Monoclinic Cs2Rb2NCl from first principles

The starting structure is that of Cs2S (Pnma), with half of the Cs replaced by Rb and S replaced by equal parts of N and Cl in one ordered arrangement.

VASP relaxed the cell in PBEsol, with PBE PAW potentials (N, Cl, Rb_sv, Cs_sv), a 520 eV cutoff, Gaussian smearing of 0.1 eV. That geometry also served for r2SCAN+rVV10 (VASP).

Computing times, on virtual CPUs of a shared server
Method | k-points | One run
PBEsol (VASP) | 4×6×3 | 3.5 min on 6 CPUs
r2SCAN+rVV10 (VASP) | 4×6×3 | 5.8 min on 12 CPUs
One run is the wall time to compute the 12-atom cell from scratch, at fixed geometry with those k-points, plus any analysis of its bands, orbitals and charges, which differs between methods.

A machine-learned potential finds that this structure, once disturbed, distorts and gains at least 40 meV per atom. The density of states is a broadened average over interpolated bands, and can be 20% or more from the value at the Fermi level itself. The orbitals' densities at the program's own Fermi level add up to more than the PBEsol density of states. Two such values in three are over 10% too low, and some by half. A review of the runs doubts the density of states, as the average over energy may be centred away from the program's own Fermi level.

Property | PBEsol | r2SCAN+rVV10
Formation energy (eV/atom) | −0.308 | n/a
Volume per atom (Å³) | 36.64 | n/a
Density of states within 0.4 eV of E_F (states/eV per atom) | 0.26 | 0.22

It has no band gap in PBEsol. Local-orbital vdW-DF in the program SIESTA has no result, as its relaxation didn't settle in 14 steps. The machine-learned potential PET-OMat-S has no result, as it relaxes the parent to another structure.

The crystal is monoclinic, Pm (No. 6), with a = 8.005 Å, b = 5.424 Å, c = 10.166 Å, β = 95.2°. Its sites are N 1a (0.722, 0, 0.4094), 1b (0.774, 1/2, 0.8990); Cl 1b (0.275, 1/2, 0.5753), 1a (0.226, 0, 0.1188); Rb 1a (0.520, 0, 0.6106), 1b (0.006, 1/2, 0.1115), 1a (0.926, 0, 0.8647), 1a (0.065, 0, 0.4178); Cs 1b (0.537, 1/2, 0.3381), 1b (0.436, 1/2, 0.9015), 1a (0.653, 0, 0.1337), 1b (0.859, 1/2, 0.6194).